Relaxed structures: Sn2PI

Biaxial strain was applied to Sn2PI in the (100) plane. Positive strain is tensile. The atoms and the rest of the lattice relaxed, so that the only stress is the imposed one.

Sn2PI (Pmc21), -0.75% biaxial strain in the (100) plane, relaxed in rev-vdW-DF2 (VASP):
{"group": "Pmc2_1", "cell": {"a": 4.108, "b": 5.036, "c": 11.952}, "sites": [["I", "2a", 0, 0.2137, 0.1286], ["P", "2b", 0.5, 0.2382, 0.8476], ["Sn", "2a", 0, 0.4344, 0.388], ["Sn", "2b", 0.5, 0.2692, 0.6359]]}

Sn2PI (Pmc21), -1.5% biaxial strain in the (100) plane, relaxed in rev-vdW-DF2 (VASP):
{"group": "Pmc2_1", "cell": {"a": 4.133, "b": 4.997, "c": 11.862}, "sites": [["I", "2a", 0, 0.2113, 0.1284], ["P", "2b", 0.5, 0.2393, 0.8482], ["Sn", "2a", 0, 0.4311, 0.3882], ["Sn", "2b", 0.5, 0.2717, 0.6351]]}

Sn2PI (Pmc21), -2.25% biaxial strain in the (100) plane, relaxed in rev-vdW-DF2 (VASP):
{"group": "Pmc2_1", "cell": {"a": 4.16, "b": 4.959, "c": 11.771}, "sites": [["I", "2a", 0, 0.2094, 0.1284], ["P", "2b", 0.5, 0.2392, 0.8488], ["Sn", "2a", 0, 0.4292, 0.3886], ["Sn", "2b", 0.5, 0.2736, 0.6343]]}

Sn2PI (Pmc21), -2.25% biaxial strain in the (100) plane, other dimensions held, relaxed in rev-vdW-DF2 (VASP):
{"group": "Pmc2_1", "cell": {"a": 4.084, "b": 4.959, "c": 11.771}, "sites": [["I", "2a", 0, 0.2094, 0.1283], ["P", "2b", 0.5, 0.2393, 0.8489], ["Sn", "2a", 0, 0.4255, 0.3888], ["Sn", "2b", 0.5, 0.2747, 0.634]]}
